Ti3AlN4 (C2/m)

This crystal was built from Sc3AlN4 (C2/m; itself made from ScN by substitution) by replacing Sc by Ti.

VASP relaxed the cell in PBE, with PBE PAW potentials (N, Al, Ti_sv), a 520 eV cutoff, Gaussian smearing of 0.1 eV. A copy was also relaxed with the machine-learned potential MACE-MPA-0.

Computing times, on virtual CPUs of a shared server
Method | k-points | One run
PBE (VASP) | 12×12×7 | 3.2 min on 4 CPUs
MACE-MPA-0 | n/a | under 1 s on 1 CPU
One run is the wall time to compute the 8-atom cell from scratch, at fixed geometry with those k-points, plus any analysis of its bands, orbitals and charges, which differs between methods.

The density of states is a broadened average over interpolated bands, and can be 20% or more from the value at the Fermi level itself.

The crystal is monoclinic (C2/m). Its primitive cell in POSCAR format:
Ti3AlN4
1.0
4.951 -1.4784 0.0174
4.951 1.4784 0.0174
-0.8822 0 5.1034
N Al Ti
4 1 3
Direct
0.1177 0.1177 0.3833
0.6226 0.6226 0.8629
0.3774 0.3774 0.1371
0.8823 0.8823 0.6167
0.5 0.5 0.5
0 0 0
0.2511 0.2511 0.7554
0.7489 0.7489 0.2446

At 0 K, MACE-MPA-0 finds no imaginary vibration in a supercell of 64 atoms.

Property | Method and value
Formation energy (eV/atom) | PBE gives −1.537, MACE-MPA-0 gives −1.568
Volume per atom (Å³) | PBE gives 9.34, MACE-MPA-0 gives 9.37
Bulk modulus (GPa) | MACE-MPA-0 gives 244
Density of states at E_F (states/eV per atom) | PBE gives 0.40

It has no band gap in PBE, and the states at the Fermi level are mainly Ti d.